Relaxed structures: NbCr2

In NbCr2, one Nb atom in 8 was replaced by Sc or Cd. All runs used one cell of 24 atoms, in which the atoms and the lattice relaxed.

NbCr2 (Fd-3m), relaxed in TM (VASP):
{"group": "Fd-3m", "origin": 2, "cell": {"a": 6.883}, "sites": [["Cr", "16d", 0, 0, 0.5], ["Nb", "8a", 0.125, 0.125, 0.125]]}

NbCr2 (Fd-3m), relaxed in HSEsol (our DFT code):
{"group": "Fd-3m", "origin": 2, "cell": {"a": 6.822}, "sites": [["Cr", "16d", 0, 0, 0.5], ["Nb", "8a", 0.125, 0.125, 0.125]]}

Sc substituting for Nb in NbCr2 (Fd-3m), 1 in 8, relaxed in r2SCAN (our DFT code):
{"group": "P-43m", "cell": {"a": 6.926}, "sites": [["Cr", "4e", 0.1244, 0.1244, 0.1244], ["Cr", "12i", 0.1241, 0.3745, 0.3745], ["Nb", "3d", 0, 0, 0.5], ["Nb", "4e", 0.2508, 0.2508, 0.7492], ["Sc", "1b", 0.5, 0.5, 0.5]]}

Sc substituting for Nb in NbCr2 (Fd-3m), 1 in 8, relaxed in PBEsol (our DFT code):
{"group": "P-43m", "cell": {"a": 6.882}, "sites": [["Cr", "4e", 0.1245, 0.1245, 0.1245], ["Cr", "12i", 0.1241, 0.3745, 0.3745], ["Nb", "3d", 0, 0, 0.5], ["Nb", "4e", 0.2505, 0.2505, 0.7495], ["Sc", "1b", 0.5, 0.5, 0.5]]}

Sc substituting for Nb in NbCr2 (Fd-3m), 1 in 8, relaxed in TM (VASP):
{"group": "P-43m", "cell": {"a": 6.895}, "sites": [["Cr", "4e", 0.1245, 0.1245, 0.1245], ["Cr", "12i", 0.1239, 0.3745, 0.3745], ["Nb", "3d", 0, 0, 0.5], ["Nb", "4e", 0.2505, 0.2505, 0.7495], ["Sc", "1b", 0.5, 0.5, 0.5]]}

Sc substituting for Nb in NbCr2 (Fd-3m), 1 in 8, relaxed in HSE06 (our DFT code):
{"group": "P-43m", "cell": {"a": 6.882}, "sites": [["Cr", "4e", 0.1244, 0.1244, 0.1244], ["Cr", "12i", 0.1241, 0.3746, 0.3746], ["Nb", "3d", 0, 0, 0.5], ["Nb", "4e", 0.2514, 0.2514, 0.7486], ["Sc", "1b", 0.5, 0.5, 0.5]]}

Sc substituting for Nb in NbCr2 (Fd-3m), 1 in 8, relaxed in HSEsol (our DFT code):
{"group": "P-43m", "cell": {"a": 6.834}, "sites": [["Cr", "4e", 0.1244, 0.1244, 0.1244], ["Cr", "12i", 0.1242, 0.3746, 0.3746], ["Nb", "3d", 0, 0, 0.5], ["Nb", "4e", 0.2514, 0.2514, 0.7486], ["Sc", "1b", 0.5, 0.5, 0.5]]}

Cd substituting for Nb in NbCr2 (Fd-3m), 1 in 8, relaxed in r2SCAN (our DFT code):
{"group": "P-43m", "cell": {"a": 6.911}, "sites": [["Cd", "1b", 0.5, 0.5, 0.5], ["Cr", "4e", 0.1252, 0.1252, 0.1252], ["Cr", "12i", 0.125, 0.376, 0.376], ["Nb", "3d", 0, 0, 0.5], ["Nb", "4e", 0.2522, 0.2522, 0.7478]]}

Cd substituting for Nb in NbCr2 (Fd-3m), 1 in 8, relaxed in PBEsol (our DFT code):
{"group": "P-43m", "cell": {"a": 6.867}, "sites": [["Cd", "1b", 0.5, 0.5, 0.5], ["Cr", "4e", 0.125, 0.125, 0.125], ["Cr", "12i", 0.1249, 0.3759, 0.3759], ["Nb", "3d", 0, 0, 0.5], ["Nb", "4e", 0.2519, 0.2519, 0.7481]]}

Cd substituting for Nb in NbCr2 (Fd-3m), 1 in 8, relaxed in TM (VASP):
{"group": "P-43m", "cell": {"a": 6.881}, "sites": [["Cd", "1b", 0.5, 0.5, 0.5], ["Cr", "4e", 0.1252, 0.1252, 0.1252], ["Cr", "12i", 0.1248, 0.3759, 0.3759], ["Nb", "3d", 0, 0, 0.5], ["Nb", "4e", 0.252, 0.252, 0.748]]}

Cd substituting for Nb in NbCr2 (Fd-3m), 1 in 8, relaxed in HSE06 (our DFT code):
{"group": "P-43m", "cell": {"a": 6.87}, "sites": [["Cd", "1b", 0.5, 0.5, 0.5], ["Cr", "4e", 0.1256, 0.1256, 0.1256], ["Cr", "12i", 0.1245, 0.3762, 0.3762], ["Nb", "3d", 0, 0, 0.5], ["Nb", "4e", 0.2531, 0.2531, 0.7469]]}

Cd substituting for Nb in NbCr2 (Fd-3m), 1 in 8, relaxed in HSEsol (our DFT code):
{"group": "P-43m", "cell": {"a": 6.82}, "sites": [["Cd", "1b", 0.5, 0.5, 0.5], ["Cr", "4e", 0.1256, 0.1256, 0.1256], ["Cr", "12i", 0.1247, 0.3763, 0.3763], ["Nb", "3d", 0, 0, 0.5], ["Nb", "4e", 0.2531, 0.2531, 0.7469]]}
